Relaxed structures: ThB6

One point defect at a time was put into ThB6: B vacancy; H interstitial. The perfect cell has 28 atoms. Its lattice was held, and the atoms relaxed.

A neutral B vacancy in ThB6 (Pm-3m), 28-atom cell, relaxed in r2SCAN:
{"group": "I4mm", "cell": {"a": 8.216, "c": 8.216}, "sites": [["B", "2a", 0, 0, 0.3436], ["B", "2a", 0, 0, 0.6548], ["B", "2a", 0, 0, 0.8575], ["B", "4b", 0, 0.5, 0.148], ["B", "4b", 0, 0.5, 0.3462], ["B", "8d", 0, 0.1492, 0.008], ["B", "8d", 0, 0.15, 0.4997], ["B", "8d", 0, 0.3473, 0.9969], ["B", "8d", 0, 0.3489, 0.4978], ["Th", "8c", 0.2465, 0.2465, 0.2487]]}

A neutral B vacancy in ThB6 (Pm-3m), 28-atom cell, relaxed in PBEsol:
{"group": "I4mm", "cell": {"a": 8.171, "c": 8.171}, "sites": [["B", "2a", 0, 0, 0.3382], ["B", "2a", 0, 0, 0.6532], ["B", "2a", 0, 0, 0.8582], ["B", "4b", 0, 0.5, 0.1486], ["B", "4b", 0, 0.5, 0.3466], ["B", "8d", 0, 0.1493, 0.0101], ["B", "8d", 0, 0.1502, 0.497], ["B", "8d", 0, 0.3472, 0.9979], ["B", "8d", 0, 0.3488, 0.4978], ["Th", "8c", 0.249, 0.249, 0.2495]]}

A neutral H interstitial in ThB6 (Pm-3m), 28-atom cell, relaxed in r2SCAN:
{"group": "I4/mmm", "cell": {"a": 8.216, "c": 8.216}, "sites": [["B", "16l", 0.0984, 0.2477, 0], ["B", "16l", 0.0994, 0.2553, 0.5], ["B", "16m", 0.2498, 0.2498, 0.349], ["H", "2b", 0, 0, 0.5], ["Th", "4d", 0, 0.5, 0.25], ["Th", "4e", 0, 0, 0.255]]}

A neutral H interstitial in ThB6 (Pm-3m), 28-atom cell, relaxed in PBEsol:
{"group": "I4/mmm", "cell": {"a": 8.171, "c": 8.171}, "sites": [["B", "16l", 0.0984, 0.2481, 0], ["B", "16l", 0.0992, 0.2541, 0.5], ["B", "16m", 0.2498, 0.2498, 0.3489], ["H", "2b", 0, 0, 0.5], ["Th", "4d", 0, 0.5, 0.25], ["Th", "4e", 0, 0, 0.2523]]}
